MgCd2Zn2S5 (C2/m)

MgCd2Zn2S5 was derived from MgCd2Zn2Te5 (C2/m; itself made from ZnTe by substitution) by replacing Te by S.

The geometry is from PBE (VASP, 520 eV cutoff) under symmetry constraints. Values from the machine-learned potential MACE-MPA-0 follow a separate relaxation.

Computing times, on virtual CPUs of a shared server
Method | k-points | One run
PBE (VASP) | 6×6×5 | 2.4 min on 4 CPUs
MACE-MPA-0 | n/a | under 1 s on 1 CPU
One run is the wall time to compute the 10-atom cell from scratch, at fixed geometry with those k-points, plus any analysis of its bands, orbitals and charges, which differs between methods.

A machine-learned potential finds that this structure, once disturbed, distorts and gains at least 40 meV per atom. The formation energy's elemental references include the S8 molecule.

Method | Band gap (eV) | Formation energy (eV/atom) | Volume per atom (Å³)
PBE | 0.25 | −0.654 | 18.66
MACE-MPA-0 | n/a | −0.662 | 18.62

At 0 K, MACE-MPA-0 finds it unstable, with imaginary vibration at the zone centre (down to 97i cm⁻¹).

The crystal is monoclinic, C2/m (No. 12), with a = 11.808 Å, b = 5.330 Å, c = 8.336 Å, β = 134.7°. Its sites are Mg 2a (0, 0, 0); Zn 4i (0.2037, 0, 0.604); Cd 4i (0.4007, 0, 0.206); S 4i (0.0945, 0, 0.779), 4i (0.2838, 0, 0.394), 2b (0, 1/2, 0). Mg has 6 S at 2.56 to 2.74 Å; Zn has 6 S at 2.51 to 2.67 Å; Cd has 6 S at 2.67 to 2.76 Å.